Relaxed structures: Sc2Ta2GaAs

Films of Sc2Ta2GaAs with (110) faces were cut to different thicknesses. Each has the bulk's composition, and bare surfaces. Indices refer to the conventional cell of the ordered crystal (F222). On the tetragonal axes of the simpler crystal in which Sc and Ta aren't told apart, (110) is of the type {112}. The in-plane lattice was held at the bulk's, and all atoms relaxed.

The (110) surface of Sc2Ta2GaAs (F222), 4.5 Å film, relaxed in PBE:
12
Lattice="9.313 0 0 0 5.1804 0 0 0 16.727" pbc="T T F"
Sc 7.068 0.09 6.728
Ga 9.217 3.51 6.809
As 4.689 3.751 6.998
Ta 0.869 1.029 7.477
Ta 3.834 1.125 7.481
Sc 2.262 3.704 8.295
Sc 6.918 2.618 8.432
Ta 8.491 0.016 9.246
Ta 5.525 0.112 9.25
As 0.032 2.571 9.729
Ga 4.561 2.812 9.918
Sc 2.412 1.052 9.999

The (110) surface of Sc2Ta2GaAs (F222), 6.8 Å film, relaxed in PBE:
18
Lattice="9.313 0 0 0 5.1804 0 0 0 18.9988" pbc="T T F"
Sc 7.081 5.101 6.737
Ga 0.121 3.539 6.803
As 4.628 3.76 7.017
Ta 0.89 0.991 7.527
Ta 3.698 1.059 7.481
Sc 6.958 2.486 8.023
Sc 2.311 3.814 8.636
Ga 4.616 2.488 9.499
As 9.276 2.488 9.499
Ta 5.415 5.078 9.499
Ta 8.481 5.078 9.499
Sc 2.311 1.162 10.362
Sc 6.958 2.49 10.976
Ta 3.698 3.916 11.518
Ta 0.89 3.985 11.472
As 4.628 1.216 11.982
Ga 0.121 1.437 12.196
Sc 7.081 5.056 12.262

The (110) surface of Sc2Ta2GaAs (F222), 9.1 Å film, relaxed in PBE:
24
Lattice="9.313 0 0 0 5.1804 0 0 0 21.2707" pbc="T T F"
Sc 7.08 0.024 6.613
Ga 0.046 3.618 6.723
As 4.652 3.821 6.927
Ta 0.879 1.061 7.46
Ta 3.77 1.142 7.473
Sc 6.961 2.558 8.087
Sc 2.283 3.765 8.388
Ta 5.57 0.026 9.321
Ta 8.387 5.134 9.284
As 0.023 2.582 9.546
Ga 4.584 2.661 9.574
Sc 2.331 1.076 10.14
Sc 6.988 2.553 11.131
As 4.679 1.047 11.725
Ga 9.24 0.968 11.697
Ta 0.913 3.604 11.949
Ta 3.731 3.676 11.987
Sc 6.94 5.045 12.882
Sc 2.305 1.071 13.184
Ta 8.426 2.488 13.798
Ta 5.535 2.569 13.81
As 9.308 4.989 14.344
Ga 4.703 0.012 14.548
Sc 2.424 3.605 14.658

The (110) surface of Sc2Ta2GaAs (F222), 11.4 Å film, relaxed in PBE:
30
Lattice="9.313 0 0 0 5.1804 0 0 0 23.5426" pbc="T T F"
Sc 7.092 0.016 6.661
Ga 0.096 3.65 6.756
As 4.641 3.823 6.974
Ta 0.877 1.08 7.473
Ta 3.739 1.139 7.46
Sc 6.977 2.568 8.069
Sc 2.294 3.809 8.511
Ta 8.408 5.142 9.393
Ta 5.542 5.172 9.382
As 0.003 2.583 9.523
Ga 4.606 2.608 9.522
Sc 2.32 1.089 10.193
Sc 6.975 2.491 11.052
Ga 0 1.142 11.771
As 4.643 1.142 11.771
Ta 0.955 3.732 11.771
Ta 3.676 3.732 11.771
Sc 6.975 4.973 12.49
Sc 2.32 1.195 13.35
As 0.003 4.88 14.02
Ga 4.606 4.855 14.021
Ta 8.408 2.321 14.15
Ta 5.542 2.292 14.161
Sc 2.294 3.654 15.032
Sc 6.977 4.896 15.474
Ta 3.739 1.145 16.083
Ta 0.877 1.204 16.07
As 4.641 3.641 16.569
Ga 0.096 3.814 16.787
Sc 7.092 2.268 16.881
